Relaxed structures: Ta2CoIrGe2

Biaxial strain was applied to Ta2CoIrGe2 in the (100) plane. Positive strain is tensile. Indices refer to the conventional cell of the ordered crystal (Pmc21). The atoms and the rest of the lattice relaxed, so that the only stress is the imposed one.

Ta2CoIrGe2 (Pmc21), -1.2% biaxial strain in the (100) plane, relaxed in r2SCAN (VASP):
{"group": "Pmc2_1", "cell": {"a": 3.84, "b": 7.189, "c": 6.305}, "sites": [["Co", "2b", 0.5, 0.1913, 0.8608], ["Ge", "2a", 0, 0.3581, 0.7615], ["Ge", "2b", 0.5, 0.1152, 0.2367], ["Ir", "2a", 0, 0.3149, 0.1441], ["Ta", "2a", 0, 0.0642, 0.5212], ["Ta", "2b", 0.5, 0.4281, 0.4757]]}

Ta2CoIrGe2 (Pmc21), -1.2% biaxial strain in the (100) plane, relaxed in PBEsol (VASP):
{"group": "Pmc2_1", "cell": {"a": 3.837, "b": 7.164, "c": 6.265}, "sites": [["Co", "2b", 0.5, 0.1921, 0.8606], ["Ge", "2a", 0, 0.358, 0.7603], ["Ge", "2b", 0.5, 0.1152, 0.2377], ["Ir", "2a", 0, 0.3142, 0.1447], ["Ta", "2a", 0, 0.063, 0.5213], ["Ta", "2b", 0.5, 0.4292, 0.4754]]}

Ta2CoIrGe2 (Pmc21), +1.2% biaxial strain in the (100) plane, relaxed in r2SCAN (VASP):
{"group": "Pmc2_1", "cell": {"a": 3.739, "b": 7.364, "c": 6.458}, "sites": [["Co", "2b", 0.5, 0.1875, 0.8602], ["Ge", "2a", 0, 0.3605, 0.7649], ["Ge", "2b", 0.5, 0.1136, 0.2343], ["Ir", "2a", 0, 0.3173, 0.1439], ["Ta", "2a", 0, 0.0697, 0.5238], ["Ta", "2b", 0.5, 0.4227, 0.4728]]}

Ta2CoIrGe2 (Pmc21), +1.2% biaxial strain in the (100) plane, relaxed in PBEsol (VASP):
{"group": "Pmc2_1", "cell": {"a": 3.734, "b": 7.338, "c": 6.417}, "sites": [["Co", "2b", 0.5, 0.1885, 0.8602], ["Ge", "2a", 0, 0.3604, 0.7633], ["Ge", "2b", 0.5, 0.1136, 0.236], ["Ir", "2a", 0, 0.3163, 0.144], ["Ta", "2a", 0, 0.0682, 0.5245], ["Ta", "2b", 0.5, 0.4242, 0.472]]}

Ta2CoIrGe2 (Pmc21), +2.4% biaxial strain in the (100) plane, relaxed in r2SCAN (VASP):
{"group": "Pmc2_1", "cell": {"a": 3.689, "b": 7.451, "c": 6.535}, "sites": [["Co", "2b", 0.5, 0.1852, 0.8594], ["Ge", "2a", 0, 0.3616, 0.7671], ["Ge", "2b", 0.5, 0.1128, 0.2325], ["Ir", "2a", 0, 0.3189, 0.1444], ["Ta", "2a", 0, 0.0732, 0.5248], ["Ta", "2b", 0.5, 0.4194, 0.4719]]}

Ta2CoIrGe2 (Pmc21), +2.4% biaxial strain in the (100) plane, relaxed in PBEsol (VASP):
{"group": "Pmc2_1", "cell": {"a": 3.683, "b": 7.425, "c": 6.493}, "sites": [["Co", "2b", 0.5, 0.1862, 0.8597], ["Ge", "2a", 0, 0.3615, 0.7653], ["Ge", "2b", 0.5, 0.1129, 0.2343], ["Ir", "2a", 0, 0.3179, 0.1442], ["Ta", "2a", 0, 0.0716, 0.5255], ["Ta", "2b", 0.5, 0.4212, 0.471]]}

Ta2CoIrGe2 (Pmc21), +2.4% biaxial strain in the (100) plane, other dimensions held, relaxed in r2SCAN (VASP):
{"group": "Pmc2_1", "cell": {"a": 3.789, "b": 7.451, "c": 6.535}, "sites": [["Co", "2b", 0.5, 0.1871, 0.8605], ["Ge", "2a", 0, 0.3602, 0.765], ["Ge", "2b", 0.5, 0.1148, 0.2343], ["Ir", "2a", 0, 0.3178, 0.1435], ["Ta", "2a", 0, 0.0691, 0.5236], ["Ta", "2b", 0.5, 0.4233, 0.473]]}

Ta2CoIrGe2 (Pmc21), +2.4% biaxial strain in the (100) plane, other dimensions held, relaxed in PBEsol (VASP):
{"group": "Pmc2_1", "cell": {"a": 3.785, "b": 7.425, "c": 6.493}, "sites": [["Co", "2b", 0.5, 0.1881, 0.8606], ["Ge", "2a", 0, 0.3602, 0.7634], ["Ge", "2b", 0.5, 0.1148, 0.236], ["Ir", "2a", 0, 0.3167, 0.1435], ["Ta", "2a", 0, 0.0674, 0.5243], ["Ta", "2b", 0.5, 0.4251, 0.4721]]}
